Dy6Co2In (Immm)

The starting structure is Materials Project mp-1213291.

VASP relaxed the atoms and the lattice in PBE, with PBE PAW potentials (Co, In_d, Dy_3), a 520 eV cutoff, Gaussian smearing of 0.1 eV and 4×4×4 k-points along the computed cell's own vectors. The spins are collinear and spin–orbit coupling is left out, so no moment has an orbital part. An atom's moment is the part within a sphere round it, so the atoms' moments needn't add up to the cell's.

Computing times, on virtual CPUs of a shared Intel Xeon server
Method | k-points | Work | Runs | Total CPU time
PBE (VASP) | 4×4×4 | 1 cell of 18 atoms, relaxed | 4 | 4.9 h
A total includes any relaxation, mostly from another method's geometry, and further runs for band edges, spin states, other properties or references, whose cells and meshes can differ.

The 4f electrons of Dy are frozen in the core, as in Dy³⁺, so no computed moment includes theirs. By Hund's rules the free ion has 10 μB, from spin and orbit together, and a crystal's field can lower that. The PBE formation energy is against the pure elements, each relaxed by the same method, and has no fitted corrections. In a test on known compounds, such values lay typically 0.05 eV per atom from measured enthalpies, and over 0.18 in one case of ten. It doesn't show whether the crystal is stable against other compounds.

The crystal is orthorhombic (Immm). Its 18-atom cell in extended XYZ format, in Å:
18
Lattice="-4.6655 4.8352 4.9814 4.6655 -4.8352 4.9814 4.6655 4.8352 -4.9814" pbc="T T T"
Co 0 3.298 0
Co 0 6.372 0
Co 4.665 0 1.131
Co 0 4.835 3.851
In 0 0 4.981
In 0 0 0
Dy 0 1.994 2.348
Dy 4.665 2.841 2.633
Dy 4.665 2.841 -2.633
Dy 0 1.994 7.615
Dy 2.669 1.784 0
Dy 1.996 3.051 4.981
Dy 6.662 1.784 0
Dy -1.996 3.051 4.981
Dy 2.912 0 3.224
Dy 1.753 4.835 1.757
Dy 1.753 4.835 -1.757
Dy 2.912 0 6.738

Spin moments in μB, without the 4f electrons of Dy, in the same order of atoms:
PBE: 0.00 0.00 0.00 0.00 0.00 0.00 0.00 0.00 0.00 0.00 0.00 0.00 0.00 0.00 0.00 0.00 0.00 0.00

Property | Method and value
Net spin moment of the 18-atom cell, without the 4f electrons of Dy | PBE gives 0.00 μB
Formation energy | PBE gives −0.275 eV/atom
Volume | PBE gives 24.97 Å³ per atom

In PBE the state given has no atom with a moment of 0.1 μB or more, and no gap or one of under 0.1 eV. Its spins started with sizes of 2.5 μB on Co. The crystal was first relaxed from a start with parallel spins, and two other patterns of signs were then tried at that geometry. Both ended with much the same moments as the first. An order that wasn't tried may lie lower. The relaxation kept the symmetry of the atoms and their starting spins. Any distortions of under 0.02 Å were then averaged out.